Relaxed structures: FePtPd2Ni4

One point defect at a time was put into strained FePtPd2Ni4: Fe vacancy; Ni vacancy (site 2 of 4); Ni vacancy (site 4 of 4). The perfect cell has 32 atoms. Its lattice was held, and the atoms relaxed.

FePtPd2Ni4 (Pmm2), under -0.5% of biaxial strain in the (010) plane ({100} on the underlying tetragonal axes), spin-polarized, relaxed in PBEsol:
{"group": "Pmm2", "cell": {"a": 3.675, "b": 3.733, "c": 7.124}, "sites": [["Fe", "1a", 0, 0, 0.9892], ["Ni", "1b", 0, 0.5, 0.7682], ["Ni", "1c", 0.5, 0, 0.2315], ["Ni", "1c", 0.5, 0, 0.7681], ["Ni", "1d", 0.5, 0.5, 0.9904], ["Pd", "1b", 0, 0.5, 0.2316], ["Pd", "1d", 0.5, 0.5, 0.5106], ["Pt", "1a", 0, 0, 0.5105]]}

A neutral Fe vacancy in FePtPd2Ni4 (Pmm2), under -0.5% of biaxial strain in the (010) plane ({100} on the underlying tetragonal axes), 32-atom cell, spin-polarized, relaxed in PBEsol:
{"group": "Fmm2", "cell": {"a": 7.465, "b": 14.699, "c": 14.249}, "sites": [["Fe", "4a", 0, 0, 0.5049], ["Fe", "8c", 0, 0.2496, 0.5056], ["Ni", "8b", 0.25, 0.25, 0.1166], ["Ni", "8c", 0, 0.1224, 0.1134], ["Ni", "8c", 0, 0.1233, 0.3842], ["Ni", "8c", 0, 0.1244, 0.6163], ["Ni", "8c", 0, 0.1267, 0.8846], ["Ni", "8d", 0.2422, 0, 0.113], ["Ni", "16e", 0.2463, 0.127, 0.505], ["Pd", "8b", 0.25, 0.25, 0.3833], ["Pd", "8d", 0.2376, 0, 0.8891], ["Pd", "16e", 0.2499, 0.124, 0.2448], ["Pt", "4a", 0, 0, 0.2469], ["Pt", "4a", 0, 0, 0.7441], ["Pt", "8c", 0, 0.2494, 0.2439]]}

A neutral Ni vacancy (site 2 of 4) in FePtPd2Ni4 (Pmm2), under -0.5% of biaxial strain in the (010) plane ({100} on the underlying tetragonal axes), 32-atom cell, spin-polarized, relaxed in PBEsol:
{"group": "Fmm2", "cell": {"a": 7.465, "b": 14.699, "c": 14.249}, "sites": [["Fe", "8c", 0, 0.1248, 0.8803], ["Fe", "8c", 0, 0.1254, 0.3799], ["Ni", "4a", 0, 0, 0.2599], ["Ni", "4a", 0, 0, 0.4925], ["Ni", "4a", 0, 0, 0.9899], ["Ni", "8b", 0.25, 0.25, 0.3783], ["Ni", "8c", 0, 0.249, 0.9908], ["Ni", "8c", 0, 0.2495, 0.7588], ["Ni", "8d", 0.2459, 0, 0.3811], ["Ni", "16e", 0.2497, 0.1257, 0.9907], ["Pd", "8b", 0.25, 0.25, 0.1211], ["Pd", "8d", 0.2483, 0, 0.6192], ["Pd", "16e", 0.2459, 0.1226, 0.7592], ["Pt", "8c", 0, 0.1243, 0.1206], ["Pt", "8c", 0, 0.1252, 0.6192]]}

A neutral Ni vacancy (site 4 of 4) in FePtPd2Ni4 (Pmm2), under -0.5% of biaxial strain in the (010) plane ({100} on the underlying tetragonal axes), 32-atom cell, spin-polarized, relaxed in PBEsol:
{"group": "Fmm2", "cell": {"a": 7.465, "b": 14.699, "c": 14.249}, "sites": [["Fe", "8b", 0.25, 0.25, 0.2546], ["Fe", "8d", 0.244, 0, 0.2591], ["Ni", "4a", 0, 0, 0.866], ["Ni", "8c", 0, 0.1238, 0.2571], ["Ni", "8c", 0, 0.1248, 0.7544], ["Ni", "8c", 0, 0.249, 0.3655], ["Ni", "16e", 0.2462, 0.1267, 0.8664], ["Ni", "16e", 0.2497, 0.1243, 0.1346], ["Pd", "4a", 0, 0, 0.1348], ["Pd", "4a", 0, 0, 0.6336], ["Pd", "8c", 0, 0.1232, 0.4909], ["Pd", "8c", 0, 0.1246, 0.9955], ["Pd", "8c", 0, 0.2496, 0.6338], ["Pt", "8b", 0.25, 0.25, 0.4955], ["Pt", "8d", 0.2477, 0, 0.4915]]}
